Relaxed structures: Li3Sb

One point defect at a time was put into strained Li3Sb: Li vacancy (11-fold site); Li vacancy (9-fold site); Sb interstitial. The perfect cell has 24 atoms. Its lattice was held, and the atoms relaxed.

Li3Sb (P63/mmc), under +2.4% of biaxial strain in the (0001) plane, relaxed in PBEsol (VASP):
{"group": "P6_3/mmc", "cell": {"a": 4.754, "c": 8.251}, "sites": [["Li", "2b", 0, 0, 0.25], ["Li", "4f", "1/3", "2/3", 0.087], ["Sb", "2d", "1/3", "2/3", 0.75]]}

A neutral Li vacancy (11-fold site) in Li3Sb (P63/mmc), under +2.4% of biaxial strain in the (0001) plane, 24-atom cell, spin-polarized, relaxed in PBEsol (VASP):
{"group": "P31m", "cell": {"a": 8.235, "c": 8.251}, "sites": [["Li", "1a", 0, 0, 0.3926], ["Li", "2b", "1/3", "2/3", 0.0939], ["Li", "2b", "1/3", "2/3", 0.4196], ["Li", "3c", 0, 0.3148, 0.2247], ["Li", "3c", 0, 0.3343, 0.7426], ["Li", "3c", 0, 0.6697, 0.5921], ["Li", "3c", 0, 0.6826, 0.9252], ["Sb", "1a", 0, 0, 0.7443], ["Sb", "2b", "1/3", "2/3", 0.7585], ["Sb", "3c", 0, 0.6481, 0.2594]]}

A neutral Li vacancy (9-fold site) in Li3Sb (P63/mmc), under +2.4% of biaxial strain in the (0001) plane, 24-atom cell, relaxed in PBEsol (VASP):
{"group": "P-62m", "cell": {"a": 8.235, "c": 8.251}, "sites": [["Li", "1a", 0, 0, 0], ["Li", "2c", "1/3", "2/3", 0], ["Li", "2d", "1/3", "2/3", 0.5], ["Li", "6i", 0, 0.3156, 0.3381], ["Li", "6i", 0, 0.66, 0.1652], ["Sb", "3f", 0, 0.3327, 0], ["Sb", "3g", 0, 0.6667, 0.5]]}

A neutral Sb interstitial in Li3Sb (P63/mmc), under +2.4% of biaxial strain in the (0001) plane, 24-atom cell, relaxed in PBEsol (VASP):
25
Lattice="-7.1314 4.1173 0 7.1314 4.1173 0 0 0 -8.2511" pbc="T T T"
Li 2.304 1.45 -7.518
Li 0.031 5.388 -7.518
Li -2.45 3.701 -7.45
Li 6.735 4.263 -7.45
Sb 0.18 2.849 -6.188
Sb -5.219 3.043 -6.189
Li 2.844 4.387 -6.189
Sb -2.352 6.311 -6.189
Li 2.305 1.451 -4.86
Li -2.447 3.705 -4.923
Li 6.74 4.263 -4.923
Li 0.032 5.388 -4.86
Li 0.054 2.776 -3.458
Sb 4.615 5.409 -3.502
Li -2.487 6.624 -3.482
Li 2.116 6.886 -3.482
Li -2.493 3.805 -2.062
Li 2.422 4.143 -2.063
Li 6.803 4.173 -2.062
Sb -4.87 5.394 -2.064
Sb -0.141 5.437 -2.064
Li 0.052 2.775 -0.668
Sb 4.613 5.408 -0.624
Li -2.487 6.623 -0.644
Li 2.115 6.886 -0.644
